Relaxed structures: Sr2Rh4BiSb3

One point defect at a time was put into Sr2Rh4BiSb3: Sr vacancy; Rh vacancy (site 2 of 3); Sb vacancy (5-fold site). The perfect cell has 30 atoms. Its lattice was held, and the atoms relaxed.

Sr2Rh4BiSb3 (C222), relaxed in r2SCAN:
{"group": "C222", "cell": {"a": 6.533, "b": 6.602, "c": 10.498}, "sites": [["Bi", "2c", 0, 0.5, 0.5], ["Rh", "2a", 0, 0, 0], ["Rh", "2b", 0, 0.5, 0], ["Rh", "4k", 0.25, 0.25, 0.3702], ["Sb", "2d", 0, 0, 0.5], ["Sb", "4k", 0.25, 0.25, 0.1225], ["Sr", "4k", 0.25, 0.25, 0.7552]]}

A neutral Sr vacancy in Sr2Rh4BiSb3 (C222), 30-atom cell, relaxed in r2SCAN:
29
Lattice="-4.668 -4.668 0 -9.2629 4.5949 0 0 0 -10.498" pbc="T T T"
Rh -4.662 -4.657 -10.476
Rh -6.978 -2.358 -10.488
Rh -2.349 -2.341 -10.483
Rh -9.294 -0.059 -10.476
Rh -4.644 -0.024 -10.492
Rh -6.938 2.292 -10.483
Sb -11.609 -0.061 -9.211
Sb -6.979 -0.019 -9.209
Sb -2.308 -0.029 -9.209
Sr -4.663 -2.339 -7.921
Sr -4.624 2.29 -7.921
Rh -11.609 -0.061 -6.621
Rh -6.971 -0.098 -6.606
Rh -2.316 0.049 -6.606
Sb -13.912 -0.065 -5.262
Sb -9.307 -0.057 -5.262
Sb -4.644 -0.024 -5.258
Bi -11.542 2.28 -5.336
Bi -7.009 2.266 -5.336
Bi -6.978 -2.358 -5.171
Rh -4.592 -2.335 -3.893
Rh -9.275 2.273 -3.877
Rh -4.696 2.287 -3.893
Sr -11.609 -0.061 -2.59
Sr -6.977 -0.016 -2.564
Sr -2.311 -0.033 -2.564
Sb -9.301 -2.363 -1.287
Sb -4.654 -2.354 -1.287
Sb -9.275 2.273 -1.261

A neutral Sr vacancy in Sr2Rh4BiSb3 (C222), 30-atom cell, relaxed in PBEsol:
29
Lattice="-4.5647 -4.5647 0 -9.1039 4.5392 0 0 0 -10.6438" pbc="T T T"
Rh -6.839 -2.291 -10.626
Rh -2.296 -2.294 -10.64
Rh -13.656 -0.015 -10.637
Rh -9.125 -0.028 -10.637
Rh -4.556 -0.008 -10.624
Rh -6.816 2.277 -10.64
Sb -11.391 -0.021 -9.308
Sb -6.86 0.015 -9.309
Sb -2.252 -0.032 -9.309
Sr -4.568 -2.275 -8.03
Sr -4.544 2.258 -8.03
Rh -6.839 -0.09 -6.722
Rh -11.391 -0.021 -6.733
Rh -2.273 0.073 -6.722
Bi -6.883 2.239 -5.415
Bi -11.334 2.283 -5.415
Sb -13.647 -0.008 -5.333
Sb -9.134 -0.034 -5.333
Sb -4.556 -0.008 -5.331
Bi -6.839 -2.291 -5.224
Rh -4.488 -2.269 -3.913
Rh -9.108 2.261 -3.911
Rh -4.625 2.252 -3.913
Sr -11.391 -0.021 -2.632
Sr -6.847 0.006 -2.601
Sr -2.265 -0.023 -2.601
Sb -9.112 -2.297 -1.326
Sb -4.566 -2.285 -1.326
Sb -9.108 2.261 -1.313

A neutral Rh vacancy (site 2 of 3) in Sr2Rh4BiSb3 (C222), 30-atom cell, relaxed in r2SCAN:
{"group": "C222", "cell": {"a": 6.602, "b": 19.598, "c": 10.498}, "sites": [["Bi", "2d", 0, 0, 0.5], ["Bi", "4h", 0, 0.3354, 0.5], ["Rh", "2b", 0, 0.5, 0], ["Rh", "4g", 0, 0.1722, 0], ["Rh", "4g", 0, 0.3334, 0], ["Rh", "4k", 0.25, 0.25, 0.6247], ["Rh", "8l", 0.2494, 0.0819, 0.3658], ["Sb", "2c", 0, 0.5, 0.5], ["Sb", "4h", 0, 0.1657, 0.5], ["Sb", "4k", 0.25, 0.25, 0.8721], ["Sb", "8l", 0.2459, 0.0853, 0.1169], ["Sr", "4k", 0.25, 0.25, 0.2475], ["Sr", "8l", 0.2497, 0.4172, 0.7601]]}

A neutral Rh vacancy (site 2 of 3) in Sr2Rh4BiSb3 (C222), 30-atom cell, relaxed in PBEsol:
{"group": "C222", "cell": {"a": 6.455, "b": 19.294, "c": 10.644}, "sites": [["Bi", "2d", 0, 0, 0.5], ["Bi", "4h", 0, 0.3352, 0.5], ["Rh", "2b", 0, 0.5, 0], ["Rh", "4g", 0, 0.1728, 0], ["Rh", "4g", 0, 0.3342, 0], ["Rh", "4k", 0.25, 0.25, 0.6278], ["Rh", "8l", 0.2494, 0.0819, 0.3623], ["Sb", "2c", 0, 0.5, 0.5], ["Sb", "4h", 0, 0.1656, 0.5], ["Sb", "4k", 0.25, 0.25, 0.8703], ["Sb", "8l", 0.2421, 0.0842, 0.1172], ["Sr", "4k", 0.25, 0.25, 0.247], ["Sr", "8l", 0.2468, 0.4169, 0.7596]]}

A neutral Sb vacancy (5-fold site) in Sr2Rh4BiSb3 (C222), 30-atom cell, relaxed in r2SCAN:
29
Lattice="-4.668 -4.668 0 -9.2629 4.5949 0 0 0 -10.498" pbc="T T T"
Rh -4.716 -4.418 -10.45
Rh -6.978 -2.358 -10.461
Rh -9.239 -0.299 -10.45
Rh -4.644 -0.024 -10.461
Rh -2.588 -2.286 -10.446
Rh -6.7 2.237 -10.446
Sb -11.609 -0.061 -9.325
Sb -6.975 -0.027 -9.197
Sb -2.313 -0.022 -9.197
Sr -9.275 2.273 -8.017
Sr -9.294 -2.368 -7.932
Sr -4.661 -2.349 -7.932
Rh -11.609 -0.061 -6.697
Rh -6.958 -0.059 -6.59
Rh -2.33 0.01 -6.59
Sb -13.912 -0.063 -5.286
Sb -9.307 -0.059 -5.286
Bi -11.613 2.243 -5.3
Bi -6.937 2.304 -5.3
Bi -6.978 -2.358 -5.176
Sb -4.644 -0.024 -5.193
Rh -9.275 2.273 -4.078
Rh -4.625 -2.375 -3.878
Rh -9.33 -2.341 -3.878
Sr -2.182 -0.153 -2.489
Sr -7.105 0.104 -2.489
Sr -11.609 -0.061 -2.448
Sb -4.759 -2.243 -1.328
Sb -4.528 2.194 -1.328

A neutral Sb vacancy (5-fold site) in Sr2Rh4BiSb3 (C222), 30-atom cell, relaxed in PBEsol:
29
Lattice="-4.5647 -4.5647 0 -9.1039 4.5392 0 0 0 -10.6438" pbc="T T T"
Rh -4.604 -4.426 -10.622
Rh -6.839 -2.291 -10.609
Rh -2.424 -2.244 -10.618
Rh -9.073 -0.156 -10.622
Rh -4.556 -0.008 -10.61
Rh -6.689 2.227 -10.618
Sb -11.391 -0.021 -9.425
Sb -6.839 -0.007 -9.303
Sb -2.273 -0.01 -9.303
Sr -9.117 -2.287 -8.058
Sr -4.56 -2.295 -8.058
Sr -9.108 2.261 -8.113
Rh -11.391 -0.021 -6.825
Rh -6.823 -0.037 -6.716
Rh -2.289 0.02 -6.716
Bi -2.299 -2.299 -5.376
Sb -13.653 -0.016 -5.365
Sb -9.128 -0.026 -5.365
Bi -6.814 2.282 -5.376
Sb -4.556 -0.008 -5.259
Bi -6.839 -2.291 -5.242
Rh -9.108 2.261 -4.083
Rh -9.161 -2.253 -3.881
Rh -4.516 -2.329 -3.881
Sr -2.161 -0.123 -2.537
Sr -11.391 -0.021 -2.471
Sr -6.951 0.106 -2.537
Sb -4.626 -2.222 -1.332
Sb -4.487 2.205 -1.332
